Crystal record: BeZn3Hg2S5Se (Cm)

BeZn3Hg2S5Se was derived from MgZn5S5Se (Cm; itself made from ZnS by substitution) by replacing 40% of the Zn by Hg in an ordered pattern, then replacing Mg by Be.

We optimised the atoms and lattice with plane-wave HSE06 in our DFT code, keeping the symmetry. For comparison we relaxed it with r2SCAN (our DFT code) and the machine-learned potential PET-MAD-S 1.6.

Computing times, on virtual CPUs of a shared Intel Xeon server
Method | k-points | One run
HSE06 (our DFT code) | 4×2×4 | 2.8 min on 2 CPUs
r2SCAN (our DFT code) | 6×3×6 | 3 min on 1 CPU
r2SCAN-L (VASP) | 6×3×6 | not given
r2SCAN+rVV10 (our DFT code) | 6×3×6 | 2.1 min on 1 CPU
PET-MAD-S 1.6 | n/a | under 1 s on 1 CPU
One run is the wall time to compute the 12-atom cell from scratch, at fixed geometry with those k-points, plus any analysis of its bands, orbitals and charges, which differs between methods. Semilocal runs correct the energies, forces and stresses of HSE06 (our DFT code) for a coarse k-mesh, and a single run's time leaves them out.

Spin-orbit coupling is left out of the properties listed below, though the crystal holds Hg. The formation energy's elemental references include the S8 molecule. The HSE06 k-mesh is coarse, which can put its gap about 0.05 eV off.

Monoclinic, Cm (No. 8), with a = 17.141 Å, b = 3.887 Å, c = 7.894 Å, β = 104.1°
Be 2a (0.3282, 0, 0.179)
S 2a (0.7571, 0, 0.139), 2a (0.7391, 0, 0.623), 2a (0.0861, 0, 0.781), 2a (0.0922, 0, 0.307), 2a (0.4168, 0, 0.426)
Hg 2a (0.0037, 0, 0.002), 2a (0.3343, 0, 0.647)
Zn 2a (0.0019, 0, 0.487), 2a (0.6702, 0, 0.333), 2a (0.6699, 0, 0.844)
Se 2a (0.4004, 0, 0.982)

At 0 K, HSE06 finds no imaginary vibration at the zone centre.

Band gap (eV): HSE06 gives 1.69, r2SCAN gives 1.13
Formation energy (eV/atom): HSE06 gives −0.691, r2SCAN gives −0.695, PET-MAD-S 1.6 gives −0.717
Volume per atom (Å³): HSE06 gives 21.25, r2SCAN gives 21.05, PET-MAD-S 1.6 gives 21.09
Bulk modulus (GPa): PET-MAD-S 1.6 gives 66
Harmonic-mean electron mass (m_e): r2SCAN gives 0.154
Shear modulus (GPa): PET-MAD-S 1.6 gives 26

In HSE06 the gap is direct. PBEsol in our DFT code disagrees on the band gap, giving 0.69 eV.